Relaxed structures: Ba3N

The amount of Ca in Ba3N was varied, by putting it in place of one Ba atom in cells of 24 and 8 atoms. In each cell the atoms and the lattice relaxed.

Ba3N (P63/mcm), relaxed in PBE (Quantum ESPRESSO):
{"group": "P6_3/mcm", "cell": {"a": 7.71, "c": 7.057}, "sites": [["Ba", "6g", 0, 0.2712, 0.25], ["N", "2b", 0, 0, 0]]}

Ba3N (P63/mcm), relaxed in rSCAN (VASP):
{"group": "P6_3/mcm", "cell": {"a": 7.791, "c": 7.034}, "sites": [["Ba", "6g", 0, 0.2661, 0.25], ["N", "2b", 0, 0, 0]]}

Ca substituting for Ba in Ba3N (P63/mcm), 5.56% Ca, relaxed in PBE (Quantum ESPRESSO):
24
Lattice="3.8032 -6.5873 -7.0534 -7.6904 -0.1193 -6.9864 3.9485 6.6005 -6.9864" pbc="T T T"
N 0.034 -0.06 -17.552
Ba -2.804 -4.898 -15.801
Ba 1.057 -1.83 -15.775
Ba -2.09 0.02 -15.8
Ba 5.644 -0.021 -15.801
Ba 1.028 1.82 -15.8
N 0.01 -0.017 -14.036
N -3.699 6.406 -14.034
Ba -1.02 -1.857 -12.285
Ba 2.118 -0.045 -12.285
Ba -1.015 1.758 -12.257
N 0.028 -0.049 -10.508
Ba 1.069 -1.851 -8.763
Ba -2.064 -0.068 -8.728
Ba 1.091 1.753 -8.728
N 0.038 -0.066 -6.971
Ba 2.777 -4.809 -5.345
Ba -5.581 -0.151 -5.28
Ba 2.922 4.758 -5.28
Ba -0.966 -1.915 -5.184
Ba 2.141 -0.12 -5.184
Ba -0.991 1.716 -5.242
N 0.061 -0.105 -3.433
Ca 0.917 -1.589 -1.732

Ca substituting for Ba in Ba3N (P63/mcm), 16.7% Ca, relaxed in PBE (Quantum ESPRESSO):
8
Lattice="0.0689 -0.1193 -6.8995 3.6233 -6.2757 -0.1512 -4.1058 -6.5543 -0.0756" pbc="T T T"
Ba 2.694 -4.667 -5.357
Ba -1.913 -6.75 -5.235
Ba -0.927 -1.997 -5.16
N 0.059 -0.103 -3.406
Ba 0.57 -10.966 -1.962
Ba 1.483 -6.255 -1.886
Ca 0.9 -1.559 -1.707
N 0.033 -0.057 -0.04
